Relaxed structures: SnS2

Films of SnS2 with (001) faces were cut to different thicknesses. Each has the bulk's composition, and bare surfaces. The in-plane lattice was held at the bulk's, and all atoms relaxed.

The (001) surface of SnS2 (Fd-3m), 5.2 Å film, relaxed in r2SCAN (VASP):
12
Lattice="7.3759 0.0006 0 -0.0006 7.3759 0 0 0 15.6214" pbc="T T F"
S 3.689 1.744 6.329
S 3.687 5.633 6.329
S 0 1.698 6.39
S -0.001 5.678 6.39
Sn 2.006 0.001 6.746
Sn 5.37 0 6.746
Sn 0 2.006 8.876
Sn -0.001 5.37 8.876
S 1.698 0.001 9.231
S 5.678 0 9.231
S 1.743 3.689 9.292
S 5.632 3.688 9.292

The (001) surface of SnS2 (Fd-3m), 7.8 Å film, relaxed in r2SCAN (VASP):
18
Lattice="7.3759 0.0006 0 -0.0006 7.3759 0 0 0 18.2096" pbc="T T F"
S 3.688 1.732 6.261
S 3.688 5.645 6.261
S 0 1.705 6.516
S 0 5.671 6.516
Sn 1.992 0 6.715
Sn 5.384 0 6.715
S 1.805 3.688 8.995
S 5.57 3.688 8.995
Sn 0 1.844 9.105
Sn 0 5.532 9.105
S 1.806 0 9.215
S 5.57 0 9.215
Sn 1.992 3.688 11.495
Sn 5.383 3.688 11.495
S 0 1.983 11.694
S 0 5.393 11.694
S 3.688 1.957 11.949
S 3.688 5.42 11.949

The (001) surface of SnS2 (Fd-3m), 10.4 Å film, relaxed in r2SCAN (VASP):
24
Lattice="7.3759 0.0006 0 -0.0006 7.3759 0 0 0 20.7979" pbc="T T F"
S 3.688 1.733 6.246
S 3.688 5.644 6.246
S 0 1.712 6.5
S 0 5.664 6.5
Sn 1.991 0 6.693
Sn 5.385 0 6.693
Sn 0 1.862 9.089
S 1.799 3.688 9.108
S 5.577 3.688 9.108
Sn 0 5.514 9.089
S 1.794 0 9.182
S 5.582 0 9.182
S 3.688 1.894 11.616
S 3.688 5.482 11.616
S 0 1.889 11.69
Sn 1.826 3.688 11.709
Sn 5.549 3.688 11.709
S 0 5.487 11.69
Sn 3.688 1.697 14.105
Sn 3.688 5.679 14.105
S 1.976 3.688 14.298
S 5.4 3.688 14.298
S 1.955 0 14.552
S 5.421 0 14.552
